Trigonal Pb2SnS2Te from first principles

The starting structure is that of PbS (Fm-3m), with 1/3 of the S replaced by Te and 1/3 of the Pb replaced by Sn in one ordered arrangement.

How was it computed?
We optimised the atoms and lattice with plane-wave PBE in GPAW, keeping the symmetry. We then ran the hybrid HSE03 (VASP) on the result. For comparison we relaxed it with the machine-learned potential PET-MAD-S 1.6.

Computing times, on virtual CPUs of a shared server
Method | k-points | One run
PBE (GPAW) | 7×7×3 | 74 s on 2 CPUs
HSE03 (VASP) | 4×4×2 | not given
PET-MAD-S 1.6 | n/a | under 1 s on 1 CPU
One run is the wall time to compute the 6-atom cell from scratch, at fixed geometry with those k-points, plus any analysis of its bands, orbitals and charges, which differs between methods.

Spin-orbit coupling is left out of the properties listed below, though the crystal holds Pb and Te. The formation energy's elemental references include the S8 molecule.

Where are the atoms?
The crystal is trigonal (P3m1). Its primitive cell in extended XYZ format, in Å:
6
Lattice="2.167 -3.7534 0 -4.334 0 0 0 0 -10.6305" pbc="T T T"
S -2.167 -1.251 -1.698
S 0 -2.502 -8.938
Sn -2.167 -1.251 -7.298
Te 0 0 -5.421
Pb 0 0 -10.556
Pb 0 -2.502 -3.295

Sn has 3 S at 2.99 and 3 Te at 3.13 Å.

What does the calculation predict?
Property | PBE | HSE03 | PET-MAD-S 1.6
Band gap (eV) | 0.25 | 0.54 | n/a
Formation energy (eV/atom) | −0.438 | n/a | −0.537
Volume per atom (Å³) | 28.82 | n/a | 28.66
Bulk modulus (GPa) | n/a | n/a | 49
Highest TO phonon at Γ (cm⁻¹) | 212 | n/a | 217

The PBE gap is so narrow that the bands may be crossed or inverted.

What is known of its stability?
The polar vibrations of monochalcogenides of Ge, Sn or Pb are sensitive to the pseudopotential, the basis and, with a narrow gap or none, the k-mesh. Under one functional, two programs can differ on them by tens of cm⁻¹, and even on whether the cell is stable, so a difference between methods needn't come from the functional. At 0 K, PBE finds a vibration that is very soft or unstable.